Cr3FeAs4 (P2/m)

The starting structure is that of CrAs (P6_3/mmc), with 1/4 of the Cr replaced by Fe in one ordered arrangement.

How was it computed?
Structure relaxed by PBEsol in the program VASP. Also run on that structure: r2SCAN (our DFT code). Relaxed separately: the machine-learned potential PET-OMat-S.

Computing times, on virtual CPUs of a shared Intel Xeon (Granite Rapids) server
Method | k-points | One run
PBEsol (VASP) | 8×11×7 | not given
r2SCAN (our DFT code) | 8×11×7 | 2.1 min on 8 CPUs
PET-OMat-S | n/a | under 1 s on 1 CPU
One run is the wall time to compute the 8-atom cell from scratch, at fixed geometry with those k-points, plus any analysis of its bands, orbitals and charges, which differs between methods.

A machine-learned potential finds that this structure, once disturbed, distorts and gains at least 43 meV per atom. The density of states is a broadened average over interpolated bands, and can be 20% or more from the value at the Fermi level itself. Bulk Cr3FeAs4 was computed with parallel spins. At its relaxed geometry under PBEsol, the lower of two antiparallel starts ends within 15 meV per magnetic atom, so the true order is left open.

Where are the atoms?
{"space_group": "P2/m (No. 10)", "abc_angstrom": [5.388, 3.605, 6.136], "angles": [90, 90.2, 90], "sites": [["Cr", "1a", 0, 0, 0], ["Cr", "1d", 0.5, 0, 0], ["Cr", "1h", 0.5, 0.5, 0.5], ["Fe", "1f", 0, 0.5, 0.5], ["As", "2m", 0.2378, 0, 0.6591], ["As", "2n", 0.2469, 0.5, 0.1667]]}

What is known of its stability?
At 0 K, PET-OMat-S finds it unstable, with imaginary vibration at the zone centre (down to 100i cm⁻¹).

What does the calculation predict?
Property | Method and value
Formation energy (eV/atom) | PBEsol gives −0.151, PET-OMat-S gives −0.135
Spin moment per atom (μB) | PBEsol gives 1.00, r2SCAN gives 1.27
Volume per atom (Å³) | PBEsol gives 14.90, PET-OMat-S gives 15.81
Bulk modulus (GPa) | PET-OMat-S gives 98
Density of states at E_F (states/eV per atom) | PBEsol gives 0.68, r2SCAN gives 0.44

It has no band gap in PBEsol, and the states at the Fermi level are mainly Cr d and Fe d.